Crystal record: Bi2Cr2Fe2O9 (P21/c)

The starting structure is that of Bi2Fe2Ga2O9 (Pbam), with Fe replaced by Cr, and Ga replaced by Fe.

VASP relaxed the atoms and the lattice in PBE+U, with PBE PAW potentials (O, Cr_pv, Fe_pv, Bi), a 520 eV cutoff, Gaussian smearing of 0.05 eV, U = 3.7 eV on Cr d, U = 5.3 eV on Fe d and 3×3×4 k-points along the computed cell's own vectors. r2SCAN was run once at that geometry, with no U, from the same starting spins. Its potential for Cr has the 3p shell in the core. The spins are collinear and spin–orbit coupling is left out, so no moment has an orbital part. An atom's moment is the part within a sphere round it, so the atoms' moments needn't add up to the cell's. In a test, such moments on V to Ni lay typically 0.2 to 0.4 μB from measured ordered moments. In a test, a search of spin orders like the one below ended with antiparallel spins for three in four known antiferromagnets, and with parallel ones for seven in eight ferromagnets.

Computing times, on virtual CPUs of a shared server
Method | k-points | Work | Runs | Total CPU time
PBE+U (VASP) | 3×3×4 | 1 cell of 30 atoms, relaxed | 6 | 4.5 h
r2SCAN (VASP) | 3×3×4 | 1 cell of 30 atoms, fixed geometry | 1 | 89 min
A total includes any relaxation, mostly from another method's geometry, and further runs for band edges, spin states, other properties or references, whose cells and meshes can differ.

The relaxed crystal lies within 0.1 Å of the higher symmetry Pbam. In a test of crystals so near a higher symmetry, about one in twenty had stopped over 1 meV per atom short of its minimum. The PBE+U formation energy is against the pure elements, each relaxed by the same method but with no U on Cr or Fe. It includes the fitted corrections of Wang et al. (2021) that the Materials Project uses: −0.687 eV for each O, −1.999 eV for each Cr and −2.256 eV for each Fe. In a test on known compounds, such values lay typically 0.05 eV per atom from measured enthalpies, and over 0.18 in one case of ten. It doesn't show whether the crystal is stable against other compounds.

The crystal is monoclinic (P21/c). Its 30-atom cell in extended XYZ format, in Å:
30
Lattice="8.0802 0 -0.0094 0 8.523 0 -0.0071 0 6.0983" pbc="T T T"
O 5.071 6.014 1.469
O 3.002 2.509 4.62
O 1.031 6.77 1.474
O 2.833 4.846 0.002
O 5.24 3.677 6.087
O 1.024 6.766 4.63
O 3.009 2.505 1.464
O -0.004 4.261 3.049
O 7.042 1.753 4.615
O 6.873 7.938 -0.003
O 2.959 5.032 3.051
O 6.999 7.753 3.047
O 1.2 0.585 6.092
O 1.074 0.77 3.042
O 4.037 0 3.044
O 5.114 3.491 3.037
O 5.064 6.018 4.625
O 7.049 1.757 1.459
Cr 4.022 4.261 4.537
Cr 0.011 0 1.556
Cr 8.062 8.523 4.532
Cr 4.051 4.261 1.552
Fe 5.226 7.119 3.047
Fe 6.888 2.858 3.037
Fe 1.185 5.665 3.052
Fe 2.848 1.404 3.042
Bi 5.481 1.485 6.089
Bi 2.592 7.038 0
Bi 1.441 2.776 6.093
Bi 6.632 5.747 -0.004

Spin moments in μB, in the same order of atoms:
PBE+U: 0.10 −0.10 −0.10 0.00 0.00 −0.07 −0.07 0.00 0.10 0.00 −0.12 0.12 0.00 −0.12 0.00 0.12 0.07 0.07 2.91 2.91 −2.91 −2.91 4.20 4.20 −4.20 −4.20 0.02 −0.02 −0.02 0.02
r2SCAN: 0.12 −0.12 −0.12 0.00 0.00 −0.11 −0.11 0.00 0.12 0.00 −0.16 0.16 0.00 −0.16 0.00 0.16 0.11 0.11 2.83 2.83 −2.83 −2.83 3.96 3.96 −3.96 −3.96 0.03 −0.03 −0.03 0.03

Property | Method and value
Net spin moment of the 30-atom cell | PBE+U gives 0.00 μB, r2SCAN gives 0.00 μB
Formation energy | PBE+U gives −1.910 eV/atom
Volume | PBE+U gives 14.00 Å³ per atom

In PBE+U the state given has antiparallel spins that cancel, and a gap at the computed k-points. Its spins started with sizes of 4 μB on Cr and 5 μB on Fe. The crystal was first relaxed from a start with parallel spins, and two other patterns of signs were then tried at that geometry. The lower lay 70 meV per atom of Cr or Fe below the first state, so it was relaxed in its turn and is the one given. The first had parallel spins, with a net moment of 32.00 μB for this cell. An order that wasn't tried may lie lower. The relaxation kept the symmetry of the atoms and their starting spins. Any distortions of under 0.02 Å were then averaged out. The crystal started in the space group Pbam and ended in P21/c. That change may belong to this one state at 0 K, and need not be seen in a sample.